HfBiSb (Pma2)

HfBiSb was built from HfSb2 (P4/nmm) by making a 2 + 2 superlattice of Sb and Bi (110) planes.

r2SCAN: meta-GGA DFT (our DFT code), gave the structure
PBEsol: plane-wave DFT (our DFT code), relaxed for itself
PET-MAD-S 1.6: machine-learned potential, relaxed for itself

Computing times, on virtual CPUs of a shared AMD EPYC server
Method | k-points | One run
r2SCAN (our DFT code) | 5×5×4 | 2.7 min on 1 CPU
PBEsol (our DFT code) | 5×5×4 | 82 s on 1 CPU
MS-B86bl (VASP) | 5×5×4 | not given
PET-MAD-S 1.6 | n/a | under 1 s on 1 CPU
One run is the wall time to compute the 12-atom cell from scratch, at fixed geometry with those k-points, plus any analysis of its bands, orbitals and charges, which differs between methods.

The density of states is a broadened average over interpolated bands, and can be 20% or more from the value at the Fermi level itself.

data_HfBiSb
_symmetry_space_group_name_H-M 'Pma2'
_symmetry_Int_Tables_number 28
_cell_length_a 5.974
_cell_length_b 8.623
_cell_length_c 5.981
_cell_angle_alpha 90
_cell_angle_beta 90
_cell_angle_gamma 90
loop_
_atom_site_label
_atom_site_fract_x
_atom_site_fract_y
_atom_site_fract_z
Bi1 0 0 0.9995
Sb1 0 0 0.5007
Bi2 0.25 0.3796 0.2468
Sb2 0.25 0.6207 0.7512
Hf1 0.25 0.7365 0.261
Hf2 0.25 0.269 0.7408

Property | Method and value
Formation energy (eV/atom) | r2SCAN gives −0.223, PBEsol gives −0.239, PET-MAD-S 1.6 gives −0.230
Volume per atom (Å³) | r2SCAN gives 25.68, PBEsol gives 24.96, PET-MAD-S 1.6 gives 25.66
Bulk modulus (GPa) | r2SCAN gives 85, PBEsol gives 87, PET-MAD-S 1.6 gives 84
Density of states within 0.4 eV of E_F (states/eV per atom) | r2SCAN gives 0.33, PBEsol gives 0.36
Shear modulus (GPa) | r2SCAN gives 35, PBEsol gives 34, PET-MAD-S 1.6 gives 28

It has no band gap in r2SCAN, and the states at the Fermi level are mainly Hf d, Bi p and Sb p. With 7×7×5 k-points in place of 5×5×4, r2SCAN gives a density of states within 0.4 eV of E_F of 0.36 states/eV per atom.

At 0 K, PBEsol finds no imaginary vibration at the zone centre.